Relaxed structures: YSi2

The amount of Ag in YSi2 was varied, by putting it in place of one Si atom in cells of 30, 12 and 6 atoms. In each cell the atoms and the lattice relaxed.

YSi2 (I41/amd), relaxed in r2SCAN (our DFT code):
{"group": "I4_1/amd", "origin": 2, "cell": {"a": 3.96, "c": 14.691}, "sites": [["Si", "8e", 0, 0.25, 0.293], ["Y", "4a", 0, 0.25, 0.875]]}

YSi2 (I41/amd), relaxed in HSEsol (our DFT code):
{"group": "I4_1/amd", "origin": 2, "cell": {"a": 3.895, "c": 14.752}, "sites": [["Si", "8e", 0, 0.25, 0.2935], ["Y", "4a", 0, 0.25, 0.875]]}

Ag substituting for Si in YSi2 (I41/amd), 5% Ag, relaxed in r2SCAN (our DFT code):
30
Lattice="8.018 -4.0297 0 4.0102 8.0617 0 6.0141 2.016 7.1616" pbc="T T T"
Y 2.005 2.016 0.006
Y 10.074 1.971 0.02
Y 5.964 6.092 0.02
Y 6.067 -1.961 0.051
Y 5.96 1.962 0.051
Si 3.998 -0.01 1.196
Si 8.03 0.012 1.196
Si 4.024 4.03 1.187
Si 8.019 4.032 1.222
Si 12.014 4.033 1.187
Si 8.014 -2.01 2.394
Si 4.014 2.012 2.394
Si 8.011 2.012 2.391
Si 12.028 2.017 2.385
Si 8.027 6.051 2.391
Y 10.031 0.042 3.52
Y 14.025 3.992 3.52
Y 6.014 0.001 3.585
Y 6.012 4.048 3.575
Y 10.026 4.016 3.575
Si 12.075 -2.011 4.739
Si 8.027 2.016 4.746
Si 8.011 6.047 4.746
Si 11.981 6.045 4.739
Si 12.028 2.017 4.773
Si 6.033 2.037 5.988
Si 10.019 1.972 5.983
Si 14.037 2.061 5.983
Si 10.005 6.026 5.988
Ag 14.033 6.048 5.971

Ag substituting for Si in YSi2 (I41/amd), 5% Ag, relaxed in PBEsol (our DFT code):
30
Lattice="7.9042 -3.9633 0 3.9531 7.9286 0 5.9287 1.9826 7.1974" pbc="T T T"
Y 9.93 1.947 0.033
Y 1.976 1.982 -0.001
Y 5.88 5.983 0.033
Y 5.981 -1.933 0.056
Y 5.876 1.934 0.056
Si 3.939 -0.007 1.19
Si 7.917 0.008 1.19
Si 3.967 3.959 1.187
Si 7.905 3.965 1.197
Si 11.843 3.971 1.187
Si 7.9 -1.975 2.425
Si 3.957 1.977 2.425
Si 7.9 1.982 2.405
Si 11.857 1.983 2.408
Si 7.91 5.947 2.405
Y 9.887 0.031 3.536
Y 13.827 3.936 3.536
Y 5.928 0.001 3.597
Y 5.93 3.975 3.589
Y 9.88 3.955 3.589
Si 11.907 -1.976 4.768
Si 7.919 1.978 4.757
Si 11.857 1.983 4.784
Si 11.808 5.942 4.768
Si 7.891 5.951 4.757
Si 9.88 1.935 6.021
Si 5.957 2.003 6.026
Si 13.834 2.032 6.021
Si 9.853 5.927 6.026
Ag 13.834 5.948 5.998

Ag substituting for Si in YSi2 (I41/amd), 5% Ag, relaxed in HSEsol (our DFT code):
30
Lattice="7.8963 -3.9693 0 3.9496 7.9415 0 5.9229 1.9861 7.1723" pbc="T T T"
Y 9.921 1.948 0.026
Y 1.974 1.986 0.008
Y 5.874 5.996 0.026
Y 5.976 -1.935 0.057
Y 5.869 1.937 0.057
Si 3.937 -0.007 1.195
Si 7.908 0.009 1.195
Si 3.965 3.967 1.185
Si 7.897 3.972 1.205
Si 11.83 3.976 1.185
Si 7.889 -1.979 2.412
Si 3.956 1.981 2.412
Si 7.891 1.983 2.394
Si 11.846 1.987 2.389
Si 7.903 5.96 2.394
Y 9.88 0.032 3.522
Y 13.812 3.942 3.522
Y 5.923 0.001 3.587
Y 5.923 3.983 3.574
Y 9.871 3.96 3.574
Si 7.918 1.985 4.739
Si 7.877 5.958 4.739
Si 11.899 -1.979 4.751
Si 11.846 1.987 4.767
Si 11.792 5.953 4.751
Si 9.873 1.94 6.002
Si 5.957 2.009 6.002
Si 13.818 2.034 6.002
Si 9.837 5.934 6.002
Ag 13.82 5.958 5.979

Ag substituting for Si in YSi2 (I41/amd), 5% Ag, relaxed in HSE06 (our DFT code):
30
Lattice="7.9521 -4.0087 0 3.9779 8.0211 0 5.965 2.0062 7.2126" pbc="T T T"
Y 1.989 2.005 0.007
Y 9.993 1.966 0.028
Y 5.914 6.057 0.028
Y 6.021 -1.953 0.059
Y 5.908 1.956 0.059
Si 3.966 -0.008 1.207
Si 7.964 0.01 1.207
Si 3.993 4.008 1.195
Si 7.954 4.012 1.219
Si 11.915 4.015 1.195
Si 7.945 -1.999 2.421
Si 3.984 2.001 2.421
Si 7.946 2.003 2.404
Si 11.93 2.007 2.4
Si 7.961 6.02 2.404
Y 9.949 0.034 3.539
Y 13.91 3.98 3.539
Y 5.965 0.001 3.607
Y 5.966 4.023 3.595
Y 9.941 4 3.595
Si 11.99 -1.997 4.773
Si 7.975 2.004 4.762
Si 11.93 2.007 4.793
Si 7.932 6.019 4.762
Si 11.869 6.012 4.773
Si 6.002 2.028 6.039
Si 9.943 1.959 6.038
Si 13.916 2.056 6.038
Si 9.905 5.995 6.039
Ag 13.919 6.018 6.011

Ag substituting for Si in YSi2 (I41/amd), 12.5% Ag, relaxed in r2SCAN (our DFT code):
12
Lattice="-4.0803 -4.101 0 4.082 -4.1027 0 -2.0401 -2.0505 6.9876" pbc="T T T"
Y -2.039 -6.152 0.075
Y -2.04 -2.05 0.091
Si -4.08 -4.101 1.207
Si 0.001 -4.102 1.172
Si -0.013 -6.157 2.314
Si 0.015 -2.047 2.314
Y -2.042 -4.128 3.439
Y 2.044 -4.076 3.439
Si -4.061 -6.16 4.63
Si -0.018 -6.145 4.63
Si -2.039 -6.152 5.813
Ag -2.04 -2.05 5.814

Ag substituting for Si in YSi2 (I41/amd), 12.5% Ag, relaxed in PBEsol (our DFT code):
12
Lattice="-4.0334 -4.0349 0 4.0346 -4.036 0 -2.0167 -2.0174 6.9966" pbc="T T T"
Y -2.016 -6.053 0.082
Y -2.017 -2.017 0.094
Si -4.033 -4.035 1.192
Si 0.001 -4.035 1.166
Si -0.01 -6.057 2.326
Si 0.011 -2.014 2.326
Y -2.017 -4.062 3.44
Y 2.018 -4.008 3.44
Si -4.017 -6.059 4.637
Si -0.016 -6.046 4.637
Si -2.016 -6.053 5.82
Ag -2.017 -2.017 5.823

Ag substituting for Si in YSi2 (I41/amd), 12.5% Ag, relaxed in HSEsol (our DFT code):
12
Lattice="-4.0455 -4.0573 0 4.0504 -4.0622 0 -2.0228 -2.0287 6.919" pbc="T T T"
Y -2.02 -6.088 0.074
Y -2.023 -2.029 0.092
Si -4.046 -4.057 1.192
Si 0.002 -4.06 1.157
Si -0.014 -6.096 2.293
Si 0.019 -2.024 2.293
Y -2.025 -4.083 3.403
Y 2.03 -4.037 3.403
Si -4.031 -6.097 4.589
Si -0.01 -6.079 4.589
Si -2.02 -6.088 5.752
Ag -2.023 -2.029 5.758

Ag substituting for Si in YSi2 (I41/amd), 12.5% Ag, relaxed in HSE06 (our DFT code):
12
Lattice="-4.0768 -4.0939 0 4.0806 -4.0976 0 -2.0384 -2.0469 6.9616" pbc="T T T"
Y -2.037 -6.143 0.077
Y -2.038 -2.047 0.096
Si -4.077 -4.094 1.205
Si 0.002 -4.096 1.166
Si -0.015 -6.149 2.305
Si 0.019 -2.042 2.305
Y -2.041 -4.12 3.424
Y 2.045 -4.071 3.424
Si -4.057 -6.152 4.613
Si -0.016 -6.133 4.613
Si -2.037 -6.143 5.788
Ag -2.038 -2.047 5.793

Ag substituting for Si in YSi2 (I41/amd), 25% Ag, relaxed in r2SCAN (our DFT code):
6
Lattice="4.1973 0 0 0 3.9802 0 2.0987 -1.9901 7.1412" pbc="T T T"
Y 2.099 1.99 0.143
Si 4.197 0 1.178
Si 4.197 1.99 2.432
Y 2.099 0 3.454
Si 4.197 1.99 4.732
Ag 2.099 1.99 5.915

Ag substituting for Si in YSi2 (I41/amd), 25% Ag, relaxed in PBEsol (our DFT code):
6
Lattice="4.1611 0 0 0 3.9153 0 2.0805 -1.9577 7.1228" pbc="T T T"
Y 2.081 1.958 0.158
Si 4.161 0 1.157
Si 4.161 1.958 2.434
Y 2.081 0 3.433
Si 4.161 1.958 4.73
Ag 2.081 1.958 5.895

Ag substituting for Si in YSi2 (I41/amd), 25% Ag, relaxed in LDA (GPAW):
6
Lattice="4.1236 0 0 0 3.8796 0 2.0618 -1.9398 7.0708" pbc="T T T"
Y 2.062 1.94 0.152
Si 4.124 0 1.146
Si 4.124 1.94 2.416
Y 2.062 0 3.412
Si 4.124 1.94 4.697
Ag 2.062 1.94 5.853

Ag substituting for Si in YSi2 (I41/amd), 25% Ag, relaxed in HSEsol (our DFT code):
6
Lattice="4.1751 0 0 0 3.9029 0 2.0876 -1.9514 7.1158" pbc="T T T"
Y 2.088 1.951 0.156
Si 4.175 0 1.153
Si 4.175 1.951 2.44
Y 2.088 0 3.431
Si 4.175 1.951 4.724
Ag 2.088 1.951 5.885

Ag substituting for Si in YSi2 (I41/amd), 25% Ag, relaxed in HSE06 (our DFT code):
6
Lattice="4.2109 0 0 0 3.9309 0 2.1054 -1.9655 7.1667" pbc="T T T"
Y 2.105 1.965 0.163
Si 4.211 0 1.165
Si 4.211 1.965 2.458
Y 2.105 0 3.453
Si 4.211 1.965 4.751
Ag 2.105 1.965 5.926
